Relaxed structures: HfSnSe4

In HfSnSe4, every Sn atom was replaced by Ti, Zr, Mo or W. Each began in the structure of HfSnSe4, and the atoms and the lattice relaxed within its symmetry.

HfSnSe4 (C2/m), relaxed in r2SCAN+rVV10:
{"group": "C2/m", "cell": {"a": 13.975, "b": 3.777, "c": 6.653, "beta": 117.25}, "sites": [["Hf", "2a", 0, 0, 0], ["Se", "4i", 0.1258, 0.5, 0.9623], ["Se", "4i", 0.1261, 0, 0.4542], ["Sn", "2d", 0, 0.5, 0.5]]}

HfMoSe4 (C2/m), spin-polarized, unstable to distortion according to a learned potential, relaxed in r2SCAN+rVV10:
{"group": "C2/m", "cell": {"a": 13.725, "b": 3.706, "c": 6.211, "beta": 116.7}, "sites": [["Hf", "2a", 0, 0, 0], ["Mo", "2d", 0, 0.5, 0.5], ["Se", "4i", 0.1259, 0, 0.4698], ["Se", "4i", 0.1291, 0.5, 0.9596]]}

HfMoSe4 (C2/m), spin-polarized, unstable to distortion according to a learned potential, relaxed in rVV10:
{"group": "C2/m", "cell": {"a": 13.937, "b": 3.592, "c": 6.243, "beta": 116.34}, "sites": [["Hf", "2a", 0, 0, 0], ["Mo", "2d", 0, 0.5, 0.5], ["Se", "4i", 0.1305, 0, 0.7879], ["Se", "4i", 0.1326, 0.5, 0.3046]]}

HfWSe4 (C2/m), unstable to distortion according to a learned potential, relaxed in rVV10:
{"group": "C2/m", "cell": {"a": 13.962, "b": 3.581, "c": 6.213, "beta": 115.91}, "sites": [["Hf", "2a", 0, 0, 0], ["Se", "4i", 0.1299, 0, 0.7855], ["Se", "4i", 0.1323, 0.5, 0.3052], ["W", "2d", 0, 0.5, 0.5]]}

HfTiSe4 (C2/m), held on the lattice of HfSnSe4, relaxed in r2SCAN+rVV10:
{"group": "C2/m", "cell": {"a": 13.978, "b": 3.777, "c": 6.653, "beta": 117.25}, "sites": [["Hf", "2a", 0, 0, 0], ["Se", "4i", 0.1176, 0, 0.4548], ["Se", "4i", 0.1203, 0.5, 0.9392], ["Ti", "2d", 0, 0.5, 0.5]]}

HfTiSe4 (C2/m), held on the lattice of HfSnSe4, relaxed in rVV10:
{"group": "C2/m", "cell": {"a": 13.843, "b": 3.846, "c": 6.832, "beta": 118.29}, "sites": [["Hf", "2a", 0, 0, 0], ["Se", "4i", 0.1206, 0, 0.4569], ["Se", "4i", 0.1233, 0.5, 0.9419], ["Ti", "2d", 0, 0.5, 0.5]]}
